Crystal record: Li2P3 (C2/m)

This crystal was modelled from Li2N3 (C2/m; itself made from Au2P3 by substitution) by replacing N by P.

Method
PBE+D3(BJ): plane-wave DFT (Quantum ESPRESSO), gave the structure

Computing times, on virtual CPUs of a shared server
Method | k-points | One run
PBE+D3(BJ) (Quantum ESPRESSO) | 4×4×6 | 3.3 min on 2 CPUs
One run is the wall time to compute the 10-atom cell from scratch, at fixed geometry with those k-points, plus any analysis of its bands, orbitals and charges, which differs between methods.

The cell's proportions changed by 30% as it relaxed. A machine-learned potential finds that this structure, once disturbed, distorts and gains at least 141 meV per atom. The formation energy's elemental references include orthorhombic P. In PBE+D3(BJ), the conduction edge lies off the points of symmetry and was only roughly located, which at times puts the electron mass 10% or more off. In PBE+D3(BJ), the valence edge lies off the points of symmetry and was only roughly located, which at times puts the hole mass 10% or more off.

Structure
The crystal is monoclinic (C2/m). Its primitive cell in extended XYZ format, in Å:
10
Lattice="2.9148 -7.5778 -0.154 2.9148 7.5778 -0.154 -1.5274 0 4.1358" pbc="T T T"
Li 2.915 6.341 -0.154
Li 2.915 -6.341 -0.154
Li 0.694 -3.789 1.991
Li 0.694 3.789 1.991
P 1.036 0 1.977
P 3.266 0 1.851
P 3.666 1.79 0.635
P 0.637 1.79 3.192
P 3.666 -1.79 0.635
P 0.637 -1.79 3.192

Properties
Property | PBE+D3(BJ)
Band gap (eV) | 0.83
Formation energy (eV/atom) | −0.354
Volume per atom (Å³) | 17.91
Harmonic-mean electron mass (m_e) | 0.317
Harmonic-mean hole mass (m_e) | 0.75

In PBE+D3(BJ) the gap is nearly direct; the valence edge is mainly P p.